Relaxed structures: TaNbN

Films of TaNbN were cut with (001) or (010) faces. Each has the bulk's composition, and bare surfaces. Indices refer to the conventional cell of the ordered crystal (P21/m). On the hexagonal axes of the simpler crystal in which Nb and Ta aren't told apart, (001) is of the type {10-10} and (010) is of the type {11-20}. The in-plane lattice was held at the bulk's, and all atoms relaxed.

TaNbN (P21/m), relaxed in vdW-DF3-opt1 (Quantum ESPRESSO):
{"group": "P2_1/m", "cell": {"a": 4.814, "b": 3.104, "c": 5.39, "beta": 90.1}, "sites": [["N", "2e", 0.0012, 0.75, 0.7391], ["Nb", "2e", 0.2441, 0.75, 0.083], ["Ta", "2e", 0.2573, 0.25, 0.5848]]}

TaNbN (P21/m), relaxed in optB88-vdW (SIESTA):
{"group": "P2_1/m", "cell": {"a": 4.86, "b": 3.122, "c": 5.429, "beta": 90.16}, "sites": [["N", "2e", 0.0015, 0.75, 0.7378], ["Nb", "2e", 0.2462, 0.75, 0.0833], ["Ta", "2e", 0.2595, 0.25, 0.5851]]}

The (001) surface of TaNbN (P21/m), 10.8 Å film, relaxed in r2SCAN (VASP):
12
Lattice="3.1049 0 0 0 4.8483 0 0 0 22.8575" pbc="T T F"
Nb 0.776 1.283 6.743
N 2.329 0.061 7.368
Ta 0.776 3.675 8.188
Ta 2.329 1.288 9.268
N 0.776 4.836 10.013
Nb 2.329 3.629 10.927
Nb 0.776 1.195 11.93
N 2.329 4.836 12.844
Ta 0.776 3.537 13.589
Ta 2.329 1.15 14.669
N 0.776 4.763 15.489
Nb 2.329 3.541 16.115

The (001) surface of TaNbN (P21/m), 10.8 Å film, relaxed in PBEsol (Quantum ESPRESSO):
12
Lattice="3.0977 0 0 0 4.8004 0 0 0 22.8575" pbc="T T F"
Nb 0.774 1.245 6.757
N 2.323 0.042 7.368
Ta 0.774 3.645 8.226
Ta 2.323 1.252 9.261
N 0.774 4.786 10.025
Nb 2.323 3.601 10.948
Nb 0.774 1.175 11.91
N 2.323 4.791 12.832
Ta 0.774 3.524 13.596
Ta 2.323 1.131 14.632
N 0.774 4.734 15.49
Nb 2.323 3.532 16.101

The (001) surface of TaNbN (P21/m), 10.8 Å film, relaxed in vdW-DF3-opt1 (Quantum ESPRESSO):
12
Lattice="3.104 0 0 0 4.8141 0 0 0 22.8575" pbc="T T F"
Nb 0.776 1.255 6.744
N 2.328 0.045 7.355
Ta 0.776 3.649 8.214
Ta 2.328 1.263 9.258
N 0.776 4.8 10.024
Nb 2.328 3.605 10.944
Nb 0.776 1.185 11.914
N 2.328 4.805 12.834
Ta 0.776 3.527 13.599
Ta 2.328 1.141 14.643
N 0.776 4.745 15.502
Nb 2.328 3.535 16.113

The (001) surface of TaNbN (P21/m), 10.8 Å film, relaxed in optB88-vdW (SIESTA):
12
Lattice="3.1224 0 0 0 4.8595 0 0 0 22.8575" pbc="T T F"
Nb 0.781 1.286 6.72
N 2.342 0.045 7.33
Ta 0.781 3.678 8.184
Ta 2.342 1.287 9.253
N 0.781 4.849 10.007
Nb 2.342 3.629 10.932
Nb 0.781 1.206 11.926
N 2.342 4.846 12.851
Ta 0.781 3.549 13.605
Ta 2.342 1.157 14.674
N 0.781 4.791 15.528
Nb 2.342 3.549 16.138

The (010) surface of TaNbN (P21/m), 9.3 Å film, relaxed in r2SCAN (VASP):
18
Lattice="5.4023 -0.0002 0 -0.0109 4.8483 0 0 0 20.7411" pbc="T T F"
N 1.41 0.015 6.523
Ta 3.023 1.23 6.669
Nb 5.097 3.671 6.673
N 3.997 0.021 8.029
Nb 0.403 1.247 7.995
Ta 2.279 3.561 7.992
Ta 3.12 1.247 9.624
Nb 4.978 3.651 9.588
N 1.387 4.847 9.607
N 4.004 0.001 11.134
Ta 2.271 3.601 11.117
Nb 0.413 1.197 11.153
Ta 3.112 1.287 12.749
Nb 4.988 3.601 12.746
N 1.394 4.827 12.712
Nb 0.294 1.177 14.068
Ta 2.368 3.618 14.073
N 3.981 4.833 14.218

The (010) surface of TaNbN (P21/m), 9.3 Å film, relaxed in PBEsol (Quantum ESPRESSO):
18
Lattice="5.3789 -0.0009 0 -0.0114 4.8004 0 0 0 20.7411" pbc="T T F"
N 1.408 0.022 6.51
Ta 3.02 1.204 6.676
Nb 5.077 3.663 6.672
N 3.992 0.016 8.042
Nb 0.419 1.226 8.014
Ta 2.257 3.547 8.011
Ta 3.123 1.224 9.622
Nb 4.941 3.627 9.596
N 1.382 4.799 9.591
Nb 0.426 1.173 11.145
Ta 2.245 3.575 11.119
N 3.986 0 11.15
Ta 3.11 1.252 12.73
Nb 4.948 3.574 12.727
N 1.375 4.783 12.7
Nb 0.29 1.136 14.069
Ta 2.348 3.596 14.065
N 3.959 4.777 14.231

The (010) surface of TaNbN (P21/m), 9.3 Å film, relaxed in vdW-DF3-opt1 (Quantum ESPRESSO):
18
Lattice="5.3901 0.0011 0 -0.0097 4.8141 0 0 0 20.7411" pbc="T T F"
N 1.404 0.019 6.503
Ta 3.023 1.216 6.664
Nb 5.086 3.661 6.663
N 4.002 0.016 8.032
Nb 0.417 1.237 8.007
Ta 2.265 3.549 8.005
N 1.392 0 9.592
Ta 3.127 1.234 9.619
Nb 4.956 3.632 9.595
N 3.998 0.001 11.149
Nb 0.424 1.183 11.146
Ta 2.254 3.581 11.122
Ta 3.115 1.266 12.736
Nb 4.964 3.579 12.734
N 1.378 4.799 12.71
Nb 0.294 1.154 14.078
Ta 2.357 3.6 14.077
N 3.976 4.797 14.238

The (010) surface of TaNbN (P21/m), 9.3 Å film, relaxed in optB88-vdW (SIESTA):
18
Lattice="5.4287 -0.0011 0 -0.0117 4.8595 0 0 0 20.7411" pbc="T T F"
N 1.427 0.02 6.479
Ta 3.042 1.239 6.652
Nb 5.128 3.673 6.652
N 4.025 0.021 8.013
Nb 0.415 1.258 7.987
Ta 2.288 3.573 7.982
Ta 3.144 1.255 9.622
Nb 4.995 3.655 9.588
N 1.397 4.858 9.596
N 4.02 0 11.145
Ta 2.273 3.604 11.119
Nb 0.422 1.204 11.153
N 1.392 4.838 12.728
Ta 3.129 1.286 12.76
Nb 5.002 3.6 12.754
Nb 0.289 1.185 14.09
Ta 2.374 3.619 14.089
N 3.99 4.838 14.262
